Relaxed structures: Ti2SSe2Te

In Ti2SSe2Te, one Ti atom in 8 (next to 3 Se and 3 Te) was replaced by Fe, Nb or Sb. All runs used one cell of 24 atoms, in which the atoms and the lattice relaxed.

Ti2SSe2Te (P3m1), relaxed in rev-vdW-DF2 (VASP):
{"group": "P3m1", "cell": {"a": 3.479, "c": 12.884}, "sites": [["S", "1b", "1/3", "2/3", 0.1374], ["Se", "1b", "1/3", "2/3", 0.3762], ["Se", "1c", "2/3", "1/3", 0.6171], ["Te", "1c", "2/3", "1/3", 0.888], ["Ti", "1b", "1/3", "2/3", 0.7353], ["Ti", "1c", "2/3", "1/3", 0.246]]}

Fe substituting for Ti (next to 3 Se and 3 Te) in Ti2SSe2Te (P3m1), 1 in 8, relaxed in rev-vdW-DF2 (VASP) (doubtful):
{"group": "P3m1", "cell": {"a": 6.878, "c": 12.841}, "sites": [["Fe", "1a", 0, 0, 0.2533], ["S", "1a", 0, 0, 0.8641], ["S", "3d", 0.0004, 0.5002, 0.8645], ["Se", "1a", 0, 0, 0.6232], ["Se", "1c", "2/3", "1/3", 0.3886], ["Se", "3d", 0.0004, 0.5002, 0.6232], ["Se", "3d", 0.1595, 0.319, 0.3781], ["Te", "1c", "2/3", "1/3", 0.1061], ["Te", "3d", 0.1611, 0.3221, 0.117], ["Ti", "1c", "2/3", "1/3", 0.7536], ["Ti", "3d", 0.1667, 0.3333, 0.7543], ["Ti", "3d", 0.5017, 0.0035, 0.2666]]}

Nb substituting for Ti (next to 3 Se and 3 Te) in Ti2SSe2Te (P3m1), 1 in 8, relaxed in rev-vdW-DF2 (VASP):
{"group": "P3m1", "cell": {"a": 6.952, "c": 12.892}, "sites": [["Nb", "1a", 0, 0, 0.2589], ["S", "1a", 0, 0, 0.8631], ["S", "3d", 0.5003, 0.0005, 0.8625], ["Se", "1a", 0, 0, 0.6241], ["Se", "1c", "2/3", "1/3", 0.3849], ["Se", "3d", 0.0007, 0.5003, 0.6238], ["Se", "3d", 0.1675, 0.335, 0.3842], ["Te", "1c", "2/3", "1/3", 0.1117], ["Te", "3d", 0.1689, 0.3379, 0.111], ["Ti", "1c", "2/3", "1/3", 0.7526], ["Ti", "3d", 0.1667, 0.3333, 0.7543], ["Ti", "3d", 0.5008, 0.0016, 0.2658]]}

Sb substituting for Ti (next to 3 Se and 3 Te) in Ti2SSe2Te (P3m1), 1 in 8, relaxed in rev-vdW-DF2 (VASP):
{"group": "P3m1", "cell": {"a": 7.006, "c": 12.969}, "sites": [["S", "1a", 0, 0, 0.8608], ["S", "3d", 0.0004, 0.5002, 0.8611], ["Sb", "1a", 0, 0, 0.2737], ["Se", "1a", 0, 0, 0.6239], ["Se", "1c", "2/3", "1/3", 0.3809], ["Se", "3d", 0.1833, 0.3666, 0.3914], ["Se", "3d", 0.5007, 0.0013, 0.6252], ["Te", "1c", "2/3", "1/3", 0.1139], ["Te", "3d", 0.1828, 0.3655, 0.1032], ["Ti", "1c", "2/3", "1/3", 0.7552], ["Ti", "3d", 0, 0.5, 0.2637], ["Ti", "3d", 0.1665, 0.3329, 0.7527]]}
